Relaxed structures: GaAlN2

One point defect at a time was put into GaAlN2: N vacancy; Ga vacancy. The perfect cell has 32 atoms. Its lattice was held, and the atoms relaxed.

A neutral N vacancy in GaAlN2 (P-4m2), 32-atom cell, spin-polarized, relaxed in PBE (VASP):
{"group": "Fmm2", "cell": {"a": 12.672, "b": 12.672, "c": 8.925}, "sites": [["Al", "8c", 0, 0.1238, 0.6265], ["Al", "8c", 0, 0.1272, 0.1216], ["Al", "16e", 0.2492, 0.1242, 0.6243], ["Ga", "8d", 0.1229, 0, 0.8862], ["Ga", "8d", 0.1235, 0, 0.3737], ["Ga", "16e", 0.1253, 0.2498, 0.8741], ["N", "4a", 0, 0, 0.5056], ["N", "8b", 0.25, 0.25, 0.0058], ["N", "8c", 0, 0.249, 0.5042], ["N", "8d", 0.2448, 0, 0.5062], ["N", "16e", 0.1241, 0.1242, 0.2411], ["N", "16e", 0.1248, 0.1246, 0.7454]]}

A neutral Ga vacancy in GaAlN2 (P-4m2), 32-atom cell, spin-polarized, relaxed in PBE (VASP):
{"group": "I-42m", "cell": {"a": 8.96, "c": 8.925}, "sites": [["Al", "16j", 0.0029, 0.2504, 0.7508], ["Ga", "2a", 0, 0, 0], ["Ga", "4c", 0, 0.5, 0], ["Ga", "8i", 0.2487, 0.2487, 0.5024], ["N", "8i", 0.1253, 0.1253, 0.8703], ["N", "8i", 0.1363, 0.1363, 0.3571], ["N", "16j", 0.1243, 0.3751, 0.1307]]}
